Monoclinic Mn2AlAs from first principles

The starting structure is that of CoSi (P2_13), with Si replaced by equal parts of Al and As and Co replaced by Mn in one ordered arrangement.

We optimised the atoms and lattice with plane-wave PBE, keeping the symmetry. For comparison we relaxed it with the machine-learned potential SevenNet-0.

Computing times, on virtual CPUs of a shared Intel Xeon (Granite Rapids) server
Method | k-points | One run
PBE | 8×8×8 | 51 s on 16 CPUs
SevenNet-0 | n/a | under 1 s on 1 CPU
One run is the wall time to compute the 8-atom cell from scratch, at fixed geometry with those k-points, plus any analysis of its bands, orbitals and charges, which differs between methods.

The density of states is a broadened average over interpolated bands, and can be 20% or more from the value at the Fermi level itself. The formation energy's elemental references include antiferromagnetic fcc Mn. Bulk Mn2AlAs was computed with parallel spins. At its relaxed geometry under PBE, the lower of two antiparallel starts ends about 45 meV per magnetic atom higher, and no other order was tried. A review of the runs doubts the density of states, as the average over energy may be far from the value at the Fermi level itself, and can even change the other way.

Formation energy (eV/atom): PBE gives −0.207, SevenNet-0 gives −0.259
Bulk modulus (GPa): SevenNet-0 gives 107
Density of states within 0.4 eV of E_F (states/eV per atom): PBE gives 0.67

At 0 K, SevenNet-0 finds no imaginary vibration in a supercell of 64 atoms.

The crystal is monoclinic (P21). Its primitive cell in JSON:
{"lattice_angstrom": [[4.8094, 0.0, -0.13], [0.0, 4.7286, 0.0], [-0.1302, 0.0, 4.7101]], "species": ["Al", "Al", "Mn", "Mn", "Mn", "Mn", "As", "As"], "fractional": [[0.3567, 0.6507, 0.9157], [0.6433, 0.1507, 0.0843], [0.8773, 0.6383, 0.1191], [0.6544, 0.3674, 0.6008], [0.3456, 0.8674, 0.3992], [0.1227, 0.1383, 0.8809], [0.1739, 0.3436, 0.3984], [0.8261, 0.8436, 0.6016]]}